Relaxed structures: PdTaNbS6

A uniaxial stress strained a sheet of PdTaNbS6 along a shortest lattice vector. Positive strain is tensile. The atoms and the rest of the lattice relaxed, so that the only stress is the imposed one.

A sheet of PdTaNbS6, +1.5% uniaxial strain along a shortest lattice vector, relaxed in PBE (VASP):
9
Lattice="3.3314 0 0 -1.6657 9.1181 0 0 0 16.6236" pbc="T T F"
S 1.666 7.635 6.492
S 0 1.974 7.04
S 1.666 4.705 7.047
Nb 0 6.388 7.871
Pd 1.666 9.111 8.312
Ta 1.666 2.737 8.755
S 0 4.411 9.592
S 1.666 7.148 9.593
S 0 1.481 10.132

A sheet of PdTaNbS6, +3% uniaxial strain along a shortest lattice vector, relaxed in PBE (VASP):
9
Lattice="3.3806 0 0 -1.6903 9.1 0 0 0 16.6236" pbc="T T F"
S 1.69 7.615 6.496
S 0 1.977 7.045
S 1.69 4.702 7.058
Nb 0 6.376 7.87
Pd 1.69 9.093 8.312
Ta 1.69 2.732 8.756
S 0 4.397 9.582
S 1.69 7.126 9.588
S 0 1.483 10.129

A sheet of PdTaNbS6, +6% uniaxial strain along a shortest lattice vector, relaxed in PBE (VASP):
9
Lattice="3.4791 0 0 -1.7395 9.0639 0 0 0 16.6236" pbc="T T F"
S 1.74 7.574 6.503
S 0 1.985 7.056
S 1.74 4.694 7.079
Nb 0 6.351 7.869
Pd 1.74 9.057 8.311
Ta 1.74 2.721 8.756
S 0 4.368 9.562
S 1.74 7.083 9.577
S 0 1.486 10.121

A sheet of PdTaNbS6, +6% uniaxial strain along a shortest lattice vector, other dimensions held, relaxed in PBE (VASP):
9
Lattice="3.4791 0 0 -1.7395 9.1377 0 0 0 16.6236" pbc="T T F"
S 1.74 7.629 6.514
S 0 1.994 7.057
S 1.74 4.737 7.083
Nb 0 6.398 7.875
Pd 1.74 9.13 8.311
Ta 1.74 2.748 8.751
S 0 4.398 9.559
S 1.74 7.148 9.576
S 0 1.506 10.11
